Computed properties of Hf2SiGe3N8 (C2/m)

This crystal was built from Si3N4 (Fd-3m) by replacing 50% of the Si by Zr in an ordered pattern, then replacing Zr by Ge, then replacing 66.7% of the Si by Hf in an ordered pattern.

Method
We optimised the atoms and lattice with plane-wave r2SCAN in our DFT code, keeping the symmetry. We then ran the hybrid HSE06 (VASP) on the result. For comparison we relaxed it with PBEsol (our DFT code).

Computing times, on virtual CPUs of a shared AMD EPYC server
Method | k-points | One run
r2SCAN (our DFT code) | 6×6×6 | 1.9 min on 1 CPU
r2SCAN (VASP) | 6×6×6 | not given
PBEsol (our DFT code) | 6×6×6 | 73 s on 1 CPU
TM (VASP) | 6×6×6 | not given
r2SCAN+D3(BJ)-ATM (our DFT code) | 6×6×6 | 93 s on 4 CPUs
HSE06 (VASP) | 3×3×3 | not given
HSE12s+SOC (our DFT code) | 3×3×3 | 3.5 min on 4 CPUs
One run is the wall time to compute the 14-atom cell from scratch, at fixed geometry with those k-points, plus any analysis of its bands, orbitals and charges, which differs between methods.

Structure
data_Hf2SiGe3N8
_symmetry_space_group_name_H-M 'C2/m'
_symmetry_Int_Tables_number 12
_cell_length_a 10.308
_cell_length_b 6.027
_cell_length_c 5.977
_cell_angle_alpha 90
_cell_angle_beta 124.93
_cell_angle_gamma 90
loop_
_atom_site_label
_atom_site_fract_x
_atom_site_fract_y
_atom_site_fract_z
N1 0.2346 0 0.2346
N2 0.2417 0 0.7387
N3 0.0045 0.2257 0.7631
Ge1 0.3666 0 0.1145
Ge2 0 0 0.5
Si1 0 0 0
Hf1 0.25 0.25 0.5

Properties
Band gap (eV): r2SCAN gives 0.55, HSE06 gives 1.35, PBEsol gives 0.03
Formation energy (eV/atom): r2SCAN gives −0.630, PBEsol gives −0.615
Volume per atom (Å³): r2SCAN gives 10.87, PBEsol gives 10.85
Bulk modulus (GPa): PBEsol gives 217

In r2SCAN the gap is direct; the valence edge is mainly N p; the conduction edge is mainly Hf d and Ge s. In VASP, r2SCAN gives a formation energy of −0.709 eV/atom.

Stability
At 0 K, PBEsol finds no imaginary vibration at the zone centre, though the machine-learned potential SevenNet-l3i5 finds it unstable, with imaginary vibration at the zone centre (down to 49i cm⁻¹). Its r2SCAN energy of mixing from Si3Ge3N8 and Hf3Ge3N8 in the R-3m structure is +113 meV/atom.